Relaxed structures: ZrRhCuIn

The outermost plane of Cu on both faces of a (110) film of ZrRhCuIn was replaced by Co, Ag or Au. The film has 16 atoms in its cell. They relaxed, at the in-plane lattice that an earlier step gave it.

A (110) film of ZrRhCuIn, about 9 Å thick, relaxed in PBEsol:
16
Lattice="6.4078 0 0 0 4.531 0 0 0 19.7968" pbc="T T F"
In 6.384 2.266 6.379
Zr 3.24 2.266 6.494
Cu 1.611 0 6.672
Rh 4.814 0 6.695
Rh 1.646 2.266 8.637
Cu 4.768 2.266 8.686
Zr 6.377 0 8.779
In 3.201 0 8.869
In 6.405 2.266 10.928
Zr 3.173 2.266 11.018
Cu 1.564 0 11.111
Rh 4.849 0 11.159
Rh 1.61 2.266 13.101
Cu 4.814 2.266 13.125
Zr 0.036 0 13.302
In 3.18 0 13.418

A (110) film of ZrRhCuIn, about 9 Å thick, with Co for the outermost Cu, relaxed in PBEsol:
16
Lattice="6.4078 0 0 0 4.531 0 0 0 20.0398" pbc="T T F"
In 0.024 2.266 6.444
Zr 3.123 2.266 6.684
Rh 4.881 0 6.806
Co 1.509 0 6.922
Rh 1.632 2.266 8.821
Cu 4.808 2.266 8.823
Zr 0.03 0 8.861
In 3.218 0 8.941
In 0.014 2.266 11.099
Cu 1.604 0 11.217
Rh 4.836 0 11.219
Zr 3.234 2.266 11.178
Co 4.713 2.266 13.118
Rh 1.677 2.266 13.234
Zr 6.327 0 13.356
In 3.228 0 13.595

A (110) film of ZrRhCuIn, about 9 Å thick, with Ag for the outermost Cu, relaxed in PBEsol:
16
Lattice="6.4078 0 0 0 4.531 0 0 0 20.0398" pbc="T T F"
In 6.338 2.266 6.427
Ag 1.535 0 6.536
Zr 3.29 2.266 6.611
Rh 4.84 0 6.822
Rh 1.625 2.266 8.756
Cu 4.82 2.266 8.787
Zr 6.387 0 8.941
In 3.203 0 8.965
Zr 3.183 2.266 11.099
In 6.407 2.266 11.075
Cu 1.616 0 11.253
Rh 4.829 0 11.284
Rh 1.636 2.266 13.217
Zr 0.086 0 13.429
Ag 4.739 2.266 13.504
In 3.134 0 13.613

A (110) film of ZrRhCuIn, about 9 Å thick, with Au for the outermost Cu, relaxed in PBEsol:
16
Lattice="6.4078 0 0 0 4.531 0 0 0 20.0398" pbc="T T F"
In 6.332 2.266 6.422
Au 1.586 0 6.549
Zr 3.242 2.266 6.576
Rh 4.842 0 6.819
Rh 1.665 2.266 8.768
Cu 4.757 2.266 8.771
Zr 6.397 0 8.904
In 3.218 0 8.998
In 0.014 2.266 11.042
Zr 3.193 2.266 11.136
Cu 1.553 0 11.269
Rh 4.869 0 11.272
Rh 1.639 2.266 13.221
Zr 0.038 0 13.464
Au 4.79 2.266 13.491
In 3.129 0 13.618
